Relaxed structures: Ca2Rh2Zn

In Ca2Rh2Zn, every Zn atom was replaced by Mg, Ag or Hg. Each began in the structure of Ca2Rh2Zn, and the atoms and the lattice relaxed within its symmetry.

Ca2Rh2Zn (Immm), relaxed in OFR2 (VASP):
{"group": "Immm", "cell": {"a": 4.093, "b": 5.592, "c": 8.643}, "sites": [["Ca", "4i", 0, 0, 0.2972], ["Rh", "4g", 0, 0.265, 0], ["Zn", "2b", 0, 0.5, 0.5]]}

Ca2Rh2Zn (Immm), relaxed in r2SCAN+SOC (our DFT code):
{"group": "Immm", "cell": {"a": 4.082, "b": 5.669, "c": 8.661}, "sites": [["Ca", "4i", 0, 0, 0.2968], ["Rh", "4g", 0, 0.2647, 0], ["Zn", "2b", 0, 0.5, 0.5]]}

Ca2Rh2Zn (Immm), relaxed in HISS (our DFT code) (doubtful: it relaxed to a cell whose proportions differ from the given one's by over 8%):
{"group": "Immm", "cell": {"a": 3.888, "b": 5.994, "c": 8.646}, "sites": [["Ca", "4i", 0, 0, 0.2956], ["Rh", "4g", 0, 0.2634, 0], ["Zn", "2b", 0, 0.5, 0.5]]}

Ca2Rh2Zn (Immm), relaxed in BLYP (SIESTA):
{"group": "Immm", "cell": {"a": 4.165, "b": 5.808, "c": 8.713}, "sites": [["Ca", "4i", 0, 0, 0.2972], ["Rh", "4g", 0, 0.2664, 0], ["Zn", "2b", 0, 0.5, 0.5]]}

Ca2Rh2Mg (Immm), relaxed in r2SCAN (our DFT code):
{"group": "Immm", "cell": {"a": 4.193, "b": 5.833, "c": 8.704}, "sites": [["Ca", "4i", 0, 0, 0.2983], ["Mg", "2b", 0, 0.5, 0.5], ["Rh", "4g", 0, 0.2738, 0]]}

Ca2Rh2Mg (Immm), relaxed in r2SCAN+SOC (our DFT code):
{"group": "Immm", "cell": {"a": 4.189, "b": 5.837, "c": 8.705}, "sites": [["Ca", "4i", 0, 0, 0.2983], ["Mg", "2b", 0, 0.5, 0.5], ["Rh", "4g", 0, 0.2738, 0]]}

Ca2Rh2Ag (Immm), relaxed in PBEsol (our DFT code):
{"group": "Immm", "cell": {"a": 4.548, "b": 5.256, "c": 8.579}, "sites": [["Ag", "2b", 0, 0.5, 0.5], ["Ca", "4i", 0, 0, 0.2991], ["Rh", "4g", 0, 0.2645, 0]]}

Ca2Rh2Ag (Immm), relaxed in r2SCAN+SOC (our DFT code):
{"group": "Immm", "cell": {"a": 4.604, "b": 5.282, "c": 8.649}, "sites": [["Ag", "2b", 0, 0.5, 0.5], ["Ca", "4i", 0, 0, 0.2995], ["Rh", "4g", 0, 0.2649, 0]]}

Ca2Rh2Ag (Immm), relaxed in HSE06 (our DFT code):
{"group": "Immm", "cell": {"a": 4.655, "b": 5.315, "c": 8.567}, "sites": [["Ag", "2b", 0, 0.5, 0.5], ["Ca", "4i", 0, 0, 0.2971], ["Rh", "4g", 0, 0.2672, 0]]}

Ca2Rh2Hg (Immm), relaxed in PBEsol (our DFT code):
{"group": "Immm", "cell": {"a": 4.43, "b": 5.615, "c": 8.426}, "sites": [["Ca", "4i", 0, 0, 0.2953], ["Hg", "2b", 0, 0.5, 0.5], ["Rh", "4g", 0, 0.2762, 0]]}

Ca2Rh2Hg (Immm), relaxed in OFR2 (VASP):
{"group": "Immm", "cell": {"a": 4.437, "b": 5.635, "c": 8.458}, "sites": [["Ca", "4i", 0, 0, 0.2951], ["Hg", "2b", 0, 0.5, 0.5], ["Rh", "4g", 0, 0.2782, 0]]}

Ca2Rh2Hg (Immm), relaxed in r2SCAN+SOC (our DFT code):
{"group": "Immm", "cell": {"a": 4.442, "b": 5.67, "c": 8.496}, "sites": [["Ca", "4i", 0, 0, 0.2944], ["Hg", "2b", 0, 0.5, 0.5], ["Rh", "4g", 0, 0.278, 0]]}

Ca2Rh2Hg (Immm), relaxed in HISS (our DFT code):
{"group": "Immm", "cell": {"a": 4.46, "b": 5.703, "c": 8.49}, "sites": [["Ca", "4i", 0, 0, 0.2926], ["Hg", "2b", 0, 0.5, 0.5], ["Rh", "4g", 0, 0.2815, 0]]}

Ca2Rh2Hg (Immm), relaxed in HSE06 (our DFT code):
{"group": "Immm", "cell": {"a": 4.434, "b": 5.735, "c": 8.501}, "sites": [["Ca", "4i", 0, 0, 0.2933], ["Hg", "2b", 0, 0.5, 0.5], ["Rh", "4g", 0, 0.2805, 0]]}

Ca2Rh2Hg (Immm), relaxed in BLYP (SIESTA):
{"group": "Immm", "cell": {"a": 4.489, "b": 5.892, "c": 8.57}, "sites": [["Ca", "4i", 0, 0, 0.2947], ["Hg", "2b", 0, 0.5, 0.5], ["Rh", "4g", 0, 0.2815, 0]]}

Ca2Rh2Hg (Immm), held on the lattice of Ca2Rh2Zn, relaxed in r2SCAN (our DFT code):
{"group": "Immm", "cell": {"a": 4.08, "b": 5.673, "c": 8.658}, "sites": [["Ca", "4i", 0, 0, 0.2928], ["Hg", "2b", 0, 0.5, 0.5], ["Rh", "4g", 0, 0.2844, 0]]}

Ca2Rh2Hg (Immm), held on the lattice of Ca2Rh2Zn, relaxed in PBEsol (our DFT code):
{"group": "Immm", "cell": {"a": 4.077, "b": 5.603, "c": 8.587}, "sites": [["Ca", "4i", 0, 0, 0.293], ["Hg", "2b", 0, 0.5, 0.5], ["Rh", "4g", 0, 0.2826, 0]]}

Ca2Rh2Hg (Immm), held on the lattice of Ca2Rh2Zn, relaxed in r2SCAN+SOC (our DFT code):
{"group": "Immm", "cell": {"a": 4.083, "b": 5.667, "c": 8.662}, "sites": [["Ca", "4i", 0, 0, 0.2926], ["Hg", "2b", 0, 0.5, 0.5], ["Rh", "4g", 0, 0.2839, 0]]}

Ca2Rh2Hg (Immm), held on the lattice of Ca2Rh2Zn, relaxed in HSE06 (our DFT code):
{"group": "Immm", "cell": {"a": 4.001, "b": 5.843, "c": 8.655}, "sites": [["Ca", "4i", 0, 0, 0.2912], ["Hg", "2b", 0, 0.5, 0.5], ["Rh", "4g", 0, 0.288, 0]]}
